Crystal record: Mo5Co3Pt2 (P4/mmm)

This crystal was modelled from Fe5Co3Pt2 (P4/mmm; itself made from CoFe by substitution) by replacing Fe by Mo.

GPAW relaxed the cell in PBE, with GPAW's PBE PAW data sets, plane waves to 650 eV, Gaussian smearing of 0.1 eV. A copy was also relaxed with the machine-learned potential MACE-MPA-0.

Computing times, on virtual CPUs of a shared server
Method | k-points | One run
PBE (GPAW) | 11×11×2 | 2 min on 8 CPUs
MACE-MPA-0 | n/a | under 1 s on 1 CPU
One run is the wall time to compute the 10-atom cell from scratch, at fixed geometry with those k-points, plus any analysis of its bands, orbitals and charges, which differs between methods.

The cell's proportions changed by 24% as it relaxed. The density of states is a broadened average over interpolated bands, and can be 20% or more from the value at the Fermi level itself. The properties listed below are for a state with no moment on Co.

The crystal is tetragonal (P4/mmm). Its primitive cell in POSCAR format:
Mo5Co3Pt2
1.0
2.6841 0 0
0 2.6841 0
0 0 19.3213
Mo Co Pt
5 3 2
Direct
0 0 0.9059
0 0 0.0941
0 0 0.282
0 0 0.5
0 0 0.718
0.5 0.5 0
0.5 0.5 0.1909
0.5 0.5 0.8091
0.5 0.5 0.3919
0.5 0.5 0.6081

Property | Method and value
Formation energy (eV/atom) | PBE gives −0.100, MACE-MPA-0 gives −0.080
Volume per atom (Å³) | PBE gives 13.92, MACE-MPA-0 gives 13.96
Bulk modulus (GPa) | MACE-MPA-0 gives 280
Density of states at E_F (states/eV per atom) | PBE gives 0.69

It has no band gap in PBE, and the states at the Fermi level are mainly Co d and Mo d.

At 0 K, MACE-MPA-0 finds no imaginary vibration at the zone centre.